Relaxed structures: In4GaP2As3

One point defect at a time was put into In4GaP2As3: As vacancy (site 2 of 3); H interstitial. The perfect cell has 30 atoms. Its lattice was held, and the atoms relaxed.

In4GaP2As3 (Cm), relaxed in PBE (VASP):
{"group": "Cm", "cell": {"a": 7.361, "b": 4.25, "c": 17.536, "beta": 98.04}, "sites": [["As", "2a", 0.0999, 0.5, 0.7989], ["As", "2a", 0.1962, 0, 0.589], ["As", "2a", 0.4015, 0, 0.2052], ["Ga", "2a", 0.3483, 0.5, 0.5449], ["In", "2a", 0.0496, 0, 0.1495], ["In", "2a", 0.1509, 0.5, 0.9525], ["In", "2a", 0.2478, 0, 0.7429], ["In", "2a", 0.453, 0, 0.3589], ["P", "2a", 0.0004, 0, 0.0011], ["P", "2a", 0.3025, 0.5, 0.4073]]}

A neutral As vacancy (site 2 of 3) in In4GaP2As3 (Cm), 30-atom cell, spin-polarized, relaxed in PBE (VASP):
29
Lattice="-6.3746 -3.6804 0 6.3746 -3.6804 0 2.1249 1.2268 17.3631" pbc="T T T"
In -2.104 -3.669 2.593
In 2.131 -3.712 2.577
In 6.35 -3.66 2.577
As 2.128 -1.225 3.53
As 0.013 -4.91 3.623
As 4.254 -4.895 3.623
In 2.236 -1.163 6.21
In 0.095 -4.928 6.334
In 4.279 -4.815 6.334
P 0.073 -2.412 7.066
P -4.138 -2.453 7.255
P 4.306 -2.357 7.255
Ga 0.524 -2.151 9.343
Ga -4.159 -2.463 9.707
Ga 4.287 -2.371 9.707
As 2.185 -3.681 10.361
As 6.405 -3.628 10.361
In -2.383 -3.83 12.106
In 1.987 -3.745 13.058
In -0.125 -0.087 13.058
As -0.306 -4.883 13.715
As -2.257 -1.504 13.715
As 2.137 -1.22 13.808
In -0.104 -4.903 16.424
In -2.173 -1.319 16.424
In 2.121 -1.229 16.494
P 4.212 -2.524 17.339
P 8.42 -2.451 17.339
P -0.021 -2.466 17.351

A neutral H interstitial in In4GaP2As3 (Cm), 30-atom cell, spin-polarized, relaxed in PBE (VASP):
31
Lattice="-6.3746 -3.6804 0 6.3746 -3.6804 0 2.1249 1.2268 17.3631" pbc="T T T"
P -6.343 -3.681 0.032
P -2.113 -3.663 0.004
P 2.138 -3.669 0.012
In 2.117 -3.658 2.585
In 6.377 -3.67 2.6
In -2.141 -3.648 2.573
As -0.018 -4.881 3.513
As 4.24 -4.884 3.548
As 2.128 -1.207 3.554
In -0.05 -4.862 6.165
In 4.207 -4.856 6.207
In 2.079 -1.189 6.213
P 2.066 -6.08 7.012
P -0.042 -2.42 7.031
P 4.219 -2.407 7.038
Ga 1.796 -5.923 9.36
Ga 4.258 -2.532 9.408
Ga 0.081 -2.394 9.4
H -3.086 -3.118 9.946
As 6.314 -3.688 10.232
As 2.114 -3.589 10.229
As -1.685 -3.914 10.365
In 2.141 -3.683 12.906
In 0.025 0.011 12.911
In -2.046 -3.709 13.009
As 0.071 -4.93 13.937
As -2.099 -1.222 13.858
As 2.151 -1.228 13.859
In 4.26 -4.894 16.533
In 2.139 -1.217 16.535
In 0.034 -4.907 16.591
